Relaxed structures: ZrS2

Films of ZrS2 with (100) faces were cut to different thicknesses. Each has the bulk's composition, and bare surfaces. The in-plane lattice was held at the bulk's, and all atoms relaxed.

ZrS2 (P21/m), relaxed in HSE06:
{"group": "P2_1/m", "cell": {"a": 5.075, "b": 3.84, "c": 6.574, "beta": 108.11}, "sites": [["S", "2e", 0.2679, 0.25, 0.0666], ["S", "2e", 0.2752, 0.25, 0.5676], ["Zr", "2e", 0.1403, 0.75, 0.2737]]}

ZrS2 (P21/m), relaxed in r2SCAN+rVV10:
{"group": "P2_1/m", "cell": {"a": 5.083, "b": 3.825, "c": 6.579, "beta": 108.06}, "sites": [["S", "2e", 0.2707, 0.25, 0.0655], ["S", "2e", 0.2759, 0.25, 0.5689], ["Zr", "2e", 0.1401, 0.75, 0.2736]]}

The (100) surface of ZrS2 (P21/m), 4.8 Å film, relaxed in HSE06:
6
Lattice="6.5741 0.0002 0 -0.0001 3.8403 0 0 0 15.674" pbc="T T F"
S 1.683 2.88 6.473
S 4.761 2.88 6.473
Zr 3.222 0.96 7.381
Zr 6.509 2.88 8.293
S 1.474 0.96 9.201
S 4.97 0.96 9.201

The (100) surface of ZrS2 (P21/m), 4.8 Å film, relaxed in PBEsol:
6
Lattice="6.5168 0.0002 0 -0.0001 3.7698 0 0 0 15.674" pbc="T T F"
S 1.658 2.827 6.458
S 4.729 2.827 6.458
Zr 3.194 0.942 7.388
Zr 6.452 2.828 8.286
S 1.471 0.942 9.216
S 4.917 0.943 9.216

The (100) surface of ZrS2 (P21/m), 4.8 Å film, relaxed in r2SCAN:
6
Lattice="6.5982 0.0002 0 -0.0001 3.8506 0 0 0 15.674" pbc="T T F"
S 1.684 2.888 6.467
S 4.784 2.888 6.467
Zr 3.234 0.963 7.378
Zr 6.533 2.888 8.296
S 1.485 0.963 9.207
S 4.983 0.963 9.207

The (100) surface of ZrS2 (P21/m), 4.8 Å film, relaxed in r2SCAN+rVV10:
6
Lattice="6.5792 0.0002 0 -0.0001 3.8255 0 0 0 15.674" pbc="T T F"
S 1.673 2.869 6.46
S 4.776 2.869 6.46
Zr 3.225 0.956 7.375
Zr 6.514 2.869 8.299
S 1.487 0.956 9.214
S 4.963 0.956 9.214

The (100) surface of ZrS2 (P21/m), 9.6 Å film, relaxed in HSE06:
12
Lattice="6.5741 0.0002 0 -0.0001 3.8403 0 0 0 20.4722" pbc="T T F"
S 1.632 2.88 6.427
S 4.792 2.88 6.483
Zr 3.18 0.96 7.259
Zr 6.518 2.88 8.384
S 1.505 0.96 9.096
S 4.874 0.96 9.177
S 6.436 2.88 11.295
S 3.231 2.88 11.377
Zr 4.792 0.96 12.088
Zr 1.556 2.88 13.213
S 3.104 0.96 14.045
S 6.518 0.96 13.99

The (100) surface of ZrS2 (P21/m), 9.6 Å film, relaxed in PBEsol:
12
Lattice="6.5168 0.0002 0 -0.0001 3.7698 0 0 0 20.4722" pbc="T T F"
S 1.601 2.827 6.434
S 4.767 2.827 6.492
Zr 3.152 0.942 7.285
Zr 6.467 2.827 8.403
S 1.518 0.942 9.147
S 4.817 0.943 9.211
S 3.177 2.827 11.325
S 6.394 2.827 11.261
Zr 4.744 0.943 12.069
Zr 1.542 2.827 13.187
S 3.094 0.942 14.038
S 6.445 0.943 13.98

The (100) surface of ZrS2 (P21/m), 9.6 Å film, relaxed in r2SCAN:
12
Lattice="6.5982 0.0002 0 -0.0001 3.8506 0 0 0 20.4722" pbc="T T F"
S 1.639 2.888 6.406
S 4.818 2.888 6.459
Zr 3.197 0.963 7.242
Zr 6.545 2.888 8.37
S 1.516 0.963 9.088
S 4.891 0.963 9.167
S 6.461 2.888 11.306
S 3.237 2.888 11.385
Zr 4.807 0.963 12.102
Zr 1.556 2.888 13.23
S 6.534 0.963 14.013
S 3.114 0.963 14.066

The (100) surface of ZrS2 (P21/m), 9.6 Å film, relaxed in r2SCAN+rVV10:
12
Lattice="6.5792 0.0002 0 -0.0001 3.8255 0 0 0 20.4722" pbc="T T F"
S 1.625 2.869 6.41
S 4.809 2.869 6.466
Zr 3.186 0.956 7.25
Zr 6.528 2.869 8.385
S 1.523 0.956 9.109
S 4.871 0.956 9.18
S 6.448 2.869 11.292
S 3.216 2.869 11.363
Zr 4.791 0.956 12.087
Zr 1.554 2.869 13.222
S 6.509 0.957 14.006
S 3.115 0.956 14.062

The (100) surface of ZrS2 (P21/m), 14.4 Å film, relaxed in HSE06:
18
Lattice="6.5741 0.0002 0 -0.0001 3.8403 0 0 0 25.2704" pbc="T T F"
S 1.631 2.88 6.407
S 4.798 2.88 6.476
Zr 3.178 0.96 7.236
Zr 6.53 2.88 8.38
S 1.512 0.96 9.075
S 4.876 0.96 9.16
S 3.182 2.88 11.339
S 6.452 2.88 11.298
Zr 4.751 0.96 11.98
Zr 1.564 2.88 13.29
S 3.133 0.96 13.931
S 6.437 0.96 13.973
S 1.439 2.88 16.11
S 4.802 2.88 16.195
Zr 6.359 0.96 16.89
Zr 3.137 2.88 18.034
S 1.517 0.96 18.794
S 4.683 0.96 18.863

The (100) surface of ZrS2 (P21/m), 14.4 Å film, relaxed in PBEsol:
18
Lattice="6.5168 0.0002 0 -0.0001 3.7698 0 0 0 25.2704" pbc="T T F"
S 1.6 2.827 6.427
S 4.773 2.827 6.499
Zr 3.151 0.942 7.276
Zr 6.479 2.827 8.411
S 1.525 0.942 9.141
S 4.82 0.942 9.206
S 3.129 2.827 11.312
S 6.411 2.827 11.288
Zr 4.707 0.942 11.989
Zr 1.552 2.827 13.281
S 3.13 0.942 13.959
S 6.365 0.943 13.983
S 1.439 2.827 16.065
S 4.734 2.827 16.13
Zr 6.297 0.943 16.859
Zr 3.109 2.827 17.994
S 1.487 0.942 18.771
S 4.659 0.942 18.844

The (100) surface of ZrS2 (P21/m), 14.4 Å film, relaxed in r2SCAN:
18
Lattice="6.5982 0.0002 0 -0.0001 3.8506 0 0 0 25.2704" pbc="T T F"
S 1.642 2.888 6.371
S 4.827 2.888 6.438
Zr 3.198 0.963 7.205
Zr 6.559 2.888 8.351
S 1.525 0.963 9.052
S 4.895 0.963 9.136
S 3.193 2.888 11.332
S 6.48 2.888 11.293
Zr 4.77 0.963 11.978
Zr 1.567 2.888 13.292
S 3.145 0.963 13.938
S 6.456 0.963 13.978
S 1.443 2.888 16.134
S 4.813 2.888 16.219
Zr 6.376 0.963 16.919
Zr 3.139 2.888 18.066
S 1.511 0.963 18.832
S 4.695 0.963 18.899

The (100) surface of ZrS2 (P21/m), 14.4 Å film, relaxed in r2SCAN+rVV10:
18
Lattice="6.5792 0.0002 0 -0.0001 3.8255 0 0 0 25.2704" pbc="T T F"
S 1.626 2.869 6.385
S 4.816 2.869 6.454
Zr 3.185 0.956 7.222
Zr 6.541 2.869 8.375
S 1.53 0.956 9.083
S 4.873 0.956 9.157
S 3.172 2.869 11.323
S 6.466 2.869 11.292
Zr 4.753 0.956 11.978
Zr 1.566 2.869 13.292
S 3.147 0.956 13.947
S 6.433 0.956 13.978
S 1.446 2.869 16.113
S 4.789 2.869 16.187
Zr 6.358 0.956 16.895
Zr 3.135 2.869 18.048
S 1.504 0.956 18.816
S 4.693 0.956 18.886

The (100) surface of ZrS2 (P21/m), 19.2 Å film, relaxed in HSE06:
24
Lattice="6.5741 0.0002 0 -0.0001 3.8403 0 0 0 30.0685" pbc="T T F"
S 1.637 2.88 6.393
S 4.804 2.88 6.463
Zr 3.184 0.96 7.222
Zr 6.537 2.88 8.368
S 1.519 0.96 9.062
S 4.881 0.96 9.146
S 3.182 2.88 11.321
S 6.458 2.88 11.288
Zr 4.75 0.96 11.957
Zr 1.576 2.88 13.286
S 3.139 0.96 13.91
S 6.438 0.96 13.955
S 1.455 2.88 16.114
S 4.754 2.88 16.159
Zr 6.317 0.96 16.782
Zr 3.143 2.88 18.111
S 4.711 0.96 18.747
S 1.435 0.96 18.781
S 3.012 2.88 20.922
S 6.374 2.88 21.007
Zr 1.356 0.96 21.7
Zr 4.709 2.88 22.847
S 3.089 0.96 23.605
S 6.256 0.96 23.675

The (100) surface of ZrS2 (P21/m), 19.2 Å film, relaxed in PBEsol:
24
Lattice="6.5168 0.0002 0 -0.0001 3.7698 0 0 0 30.0685" pbc="T T F"
S 1.604 2.827 6.424
S 4.777 2.827 6.497
Zr 3.154 0.942 7.273
Zr 6.484 2.827 8.409
S 1.53 0.942 9.138
S 4.824 0.942 9.203
S 3.128 2.827 11.308
S 6.416 2.827 11.293
Zr 4.707 0.942 11.982
Zr 1.563 2.827 13.29
S 3.137 0.942 13.953
S 6.368 0.943 13.979
S 1.456 2.827 16.09
S 4.688 2.827 16.116
Zr 6.261 0.943 16.778
Zr 3.117 2.827 18.086
S 1.409 0.942 18.775
S 4.696 0.942 18.76
S 3 2.827 20.866
S 6.295 2.827 20.931
Zr 1.341 0.942 21.659
Zr 4.67 2.827 22.796
S 3.047 0.942 23.572
S 6.22 0.943 23.645

The (100) surface of ZrS2 (P21/m), 19.2 Å film, relaxed in r2SCAN:
24
Lattice="6.5982 0.0002 0 -0.0001 3.8506 0 0 0 30.0685" pbc="T T F"
S 1.643 2.888 6.343
S 4.828 2.888 6.412
Zr 3.199 0.963 7.177
Zr 6.561 2.888 8.325
S 1.527 0.963 9.024
S 4.897 0.963 9.108
S 3.192 2.888 11.3
S 6.485 2.888 11.27
Zr 4.769 0.963 11.942
Zr 1.58 2.888 13.274
S 3.152 0.963 13.902
S 6.458 0.963 13.947
S 1.464 2.888 16.121
S 4.77 2.888 16.166
Zr 6.342 0.963 16.795
Zr 3.153 2.888 18.126
S 1.437 0.963 18.799
S 4.73 0.963 18.768
S 3.025 2.888 20.96
S 6.395 2.888 21.044
Zr 1.361 0.963 21.744
Zr 4.723 2.888 22.892
S 3.094 0.963 23.657
S 6.279 0.963 23.725

The (100) surface of ZrS2 (P21/m), 19.2 Å film, relaxed in r2SCAN+rVV10:
24
Lattice="6.5792 0.0002 0 -0.0001 3.8255 0 0 0 30.0685" pbc="T T F"
S 1.629 2.869 6.365
S 4.82 2.869 6.436
Zr 3.188 0.956 7.203
Zr 6.545 2.869 8.357
S 1.534 0.956 9.064
S 4.877 0.956 9.138
S 3.172 2.869 11.301
S 6.471 2.869 11.278
Zr 4.753 0.956 11.952
Zr 1.578 2.869 13.283
S 3.153 0.956 13.921
S 6.435 0.956 13.956
S 1.464 2.869 16.113
S 4.746 2.869 16.147
Zr 6.322 0.956 16.786
Zr 3.146 2.869 18.117
S 1.429 0.956 18.79
S 4.727 0.956 18.768
S 3.022 2.869 20.931
S 6.365 2.869 21.005
Zr 1.354 0.956 21.712
Zr 4.711 2.869 22.866
S 3.079 0.956 23.633
S 6.27 0.956 23.703
